Relaxed structures: MnNiP

The amount of Cu in MnNiP was varied, by putting it in place of one Ni atom in cells of 27 and 18 atoms. In each cell the atoms and the lattice relaxed.

MnNiP (P-62m), spin-polarized, relaxed in PBEsol:
{"group": "P-62m", "cell": {"a": 5.779, "c": 3.401}, "sites": [["Mn", "3f", 0, 0.6005, 0], ["Ni", "3g", 0, 0.2573, 0.5], ["P", "1a", 0, 0, 0], ["P", "2d", "1/3", "2/3", 0.5]]}

Cu substituting for Ni in MnNiP (P-62m), 11.1% Cu, spin-polarized, relaxed in PBEsol:
27
Lattice="5.8153 0 3.3867 -2.9072 5.015 3.386 -2.9072 -5.015 3.386" pbc="T T T"
Ni -0.759 -1.283 1.689
Cu 1.485 0 1.689
Ni -0.759 1.283 1.689
Mn 3.484 0 3.348
Mn -1.751 -3.013 3.395
Mn 1.16 -1.984 3.378
Mn -2.341 0 3.39
P -0.048 0 3.411
Mn 1.16 1.984 3.378
Mn -1.751 3.013 3.395
Ni 2.181 -3.709 5.066
P 0.038 -3.309 5.075
P -2.91 -1.679 5.097
P 2.91 -1.659 5.064
Ni -0.76 -1.288 5.097
Ni -4.31 0 5.097
Ni 1.493 0 5.067
Ni -0.76 1.288 5.097
P -2.91 1.679 5.097
P 2.91 1.659 5.064
P 0.038 3.309 5.075
Ni 2.181 3.709 5.066
Mn 1.187 -1.989 6.771
Mn -2.321 0 6.807
P 0.015 0 6.776
Mn 1.187 1.989 6.771
P -0.039 0 10.131

Cu substituting for Ni in MnNiP (P-62m), 16.7% Cu, spin-polarized, relaxed in PBEsol:
{"group": "Amm2", "cell": {"a": 6.745, "b": 10.044, "c": 5.835}, "sites": [["Cu", "2a", 0, 0, 0.2574], ["Mn", "4c", 0.2471, 0, 0.5984], ["Mn", "8f", 0.2497, 0.1979, 0.2013], ["Ni", "2b", 0.5, 0, 0.2561], ["Ni", "4d", 0, 0.1278, 0.8737], ["Ni", "4e", 0.5, 0.1303, 0.8686], ["P", "4c", 0.2541, 0, 0.9935], ["P", "4d", 0, 0.1703, 0.5073], ["P", "4e", 0.5, 0.1658, 0.4991]]}
